Relaxed structures: InTe

In InTe, one In atom in 16 (10-fold site) was replaced by Ca or Lu. All runs used one cell of 32 atoms, in which the atoms and the lattice relaxed.

InTe (I4/mcm), relaxed in SCAN+rVV10 (VASP):
{"group": "I4/mcm", "cell": {"a": 8.49, "c": 7.136}, "sites": [["In", "4a", 0, 0, 0.25], ["In", "4b", 0, 0.5, 0.25], ["Te", "8h", 0.182, 0.318, 0.5]]}

Ca substituting for In (10-fold site) in InTe (I4/mcm), 1 in 16, relaxed in r2SCAN (our DFT code) (doubtful: the cell's symmetry or starting geometry may have kept it from a lower structure):
{"group": "I422", "cell": {"a": 11.966, "c": 14.573}, "sites": [["Ca", "2a", 0, 0, 0], ["In", "2b", 0, 0, 0.5], ["In", "4c", 0, 0.5, 0], ["In", "4d", 0, 0.5, 0.25], ["In", "4e", 0, 0, 0.2628], ["In", "8g", 0.2465, 0.2465, 0.5], ["In", "8j", 0.2479, 0.2521, 0.25], ["Te", "16k", 0.0648, 0.2505, 0.3756], ["Te", "16k", 0.0687, 0.2431, 0.8787]]}

Ca substituting for In (10-fold site) in InTe (I4/mcm), 1 in 16, relaxed in PBEsol (our DFT code) (doubtful: the cell's symmetry or starting geometry may have kept it from a lower structure):
{"group": "I422", "cell": {"a": 11.607, "c": 14.311}, "sites": [["Ca", "2a", 0, 0, 0], ["In", "2b", 0, 0, 0.5], ["In", "4c", 0, 0.5, 0], ["In", "4d", 0, 0.5, 0.25], ["In", "4e", 0, 0, 0.2579], ["In", "8g", 0.2452, 0.2452, 0.5], ["In", "8j", 0.2484, 0.2516, 0.25], ["Te", "16k", 0.0565, 0.2501, 0.375], ["Te", "16k", 0.0613, 0.2446, 0.8795]]}

Ca substituting for In (10-fold site) in InTe (I4/mcm), 1 in 16, relaxed in r2SCAN+SOC (our DFT code) (doubtful: the cell's symmetry or starting geometry may have kept it from a lower structure):
{"group": "I422", "cell": {"a": 11.968, "c": 14.581}, "sites": [["Ca", "2a", 0, 0, 0], ["In", "2b", 0, 0, 0.5], ["In", "4c", 0, 0.5, 0], ["In", "4d", 0, 0.5, 0.25], ["In", "4e", 0, 0, 0.2631], ["In", "8g", 0.2466, 0.2466, 0.5], ["In", "8j", 0.248, 0.252, 0.25], ["Te", "16k", 0.0648, 0.2505, 0.3757], ["Te", "16k", 0.0685, 0.2431, 0.8787]]}

Ca substituting for In (10-fold site) in InTe (I4/mcm), 1 in 16, relaxed in SCAN+rVV10 (VASP) (doubtful: the cell's symmetry or starting geometry may have kept it from a lower structure):
{"group": "I422", "cell": {"a": 11.851, "c": 14.435}, "sites": [["Ca", "2a", 0, 0, 0], ["In", "2b", 0, 0, 0.5], ["In", "4c", 0, 0.5, 0], ["In", "4d", 0, 0.5, 0.25], ["In", "4e", 0, 0, 0.2661], ["In", "8g", 0.2461, 0.2461, 0.5], ["In", "8j", 0.2497, 0.2503, 0.25], ["Te", "16k", 0.0632, 0.2504, 0.3754], ["Te", "16k", 0.0661, 0.2441, 0.88]]}

Ca substituting for In (10-fold site) in InTe (I4/mcm), 1 in 16, relaxed in HSE06 (our DFT code) (doubtful: the cell's symmetry or starting geometry may have kept it from a lower structure):
{"group": "I422", "cell": {"a": 11.955, "c": 14.37}, "sites": [["Ca", "2a", 0, 0, 0], ["In", "2b", 0, 0, 0.5], ["In", "4c", 0, 0.5, 0], ["In", "4d", 0, 0.5, 0.25], ["In", "4e", 0, 0, 0.2641], ["In", "8g", 0.2468, 0.2468, 0.5], ["In", "8j", 0.248, 0.252, 0.25], ["Te", "16k", 0.0644, 0.2508, 0.3748], ["Te", "16k", 0.0679, 0.2427, 0.8774]]}

Lu substituting for In (10-fold site) in InTe (I4/mcm), 1 in 16, relaxed in r2SCAN (our DFT code) (doubtful: the cell's symmetry or starting geometry may have kept it from a lower structure):
{"group": "I422", "cell": {"a": 11.822, "c": 14.642}, "sites": [["In", "2b", 0, 0, 0.5], ["In", "4c", 0, 0.5, 0], ["In", "4d", 0, 0.5, 0.25], ["In", "4e", 0, 0, 0.269], ["In", "8g", 0.2437, 0.2437, 0.5], ["In", "8j", 0.2489, 0.2511, 0.75], ["Lu", "2a", 0, 0, 0], ["Te", "16k", 0.0614, 0.2529, 0.3745], ["Te", "16k", 0.0643, 0.233, 0.8856]]}

Lu substituting for In (10-fold site) in InTe (I4/mcm), 1 in 16, relaxed in PBEsol (our DFT code) (doubtful: the cell's symmetry or starting geometry may have kept it from a lower structure):
{"group": "I422", "cell": {"a": 11.391, "c": 14.475}, "sites": [["In", "2b", 0, 0, 0.5], ["In", "4c", 0, 0.5, 0], ["In", "4d", 0, 0.5, 0.25], ["In", "4e", 0, 0, 0.2563], ["In", "8g", 0.2363, 0.2363, 0.5], ["In", "8j", 0.2497, 0.2503, 0.75], ["Lu", "2a", 0, 0, 0], ["Te", "16k", 0.0479, 0.2511, 0.3698], ["Te", "16k", 0.0597, 0.2368, 0.8864]]}

Lu substituting for In (10-fold site) in InTe (I4/mcm), 1 in 16, relaxed in r2SCAN+SOC (our DFT code) (doubtful: the cell's symmetry or starting geometry may have kept it from a lower structure):
{"group": "I422", "cell": {"a": 11.815, "c": 14.659}, "sites": [["In", "2b", 0, 0, 0.5], ["In", "4c", 0, 0.5, 0], ["In", "4d", 0, 0.5, 0.25], ["In", "4e", 0, 0, 0.2685], ["In", "8g", 0.2435, 0.2435, 0.5], ["In", "8j", 0.2492, 0.2508, 0.75], ["Lu", "2a", 0, 0, 0], ["Te", "16k", 0.061, 0.2528, 0.3744], ["Te", "16k", 0.0644, 0.2328, 0.8855]]}

Lu substituting for In (10-fold site) in InTe (I4/mcm), 1 in 16, relaxed in SCAN+rVV10 (VASP) (doubtful: the cell's symmetry or starting geometry may have kept it from a lower structure):
{"group": "I422", "cell": {"a": 11.638, "c": 14.583}, "sites": [["In", "2b", 0, 0, 0.5], ["In", "4c", 0, 0.5, 0], ["In", "4d", 0, 0.5, 0.25], ["In", "4e", 0, 0, 0.2633], ["In", "8g", 0.241, 0.241, 0.5], ["In", "8j", 0.2487, 0.2513, 0.75], ["Lu", "2a", 0, 0, 0], ["Te", "16k", 0.0574, 0.2517, 0.3734], ["Te", "16k", 0.0624, 0.2346, 0.8872]]}

Lu substituting for In (10-fold site) in InTe (I4/mcm), 1 in 16, relaxed in HSE06 (our DFT code) (doubtful: the cell's symmetry or starting geometry may have kept it from a lower structure):
{"group": "I422", "cell": {"a": 11.804, "c": 14.441}, "sites": [["In", "2b", 0, 0, 0.5], ["In", "4c", 0, 0.5, 0], ["In", "4d", 0, 0.5, 0.25], ["In", "4e", 0, 0, 0.2687], ["In", "8g", 0.2432, 0.2432, 0.5], ["In", "8j", 0.2495, 0.2505, 0.75], ["Lu", "2a", 0, 0, 0], ["Te", "16k", 0.0607, 0.252, 0.373], ["Te", "16k", 0.0646, 0.2335, 0.8835]]}
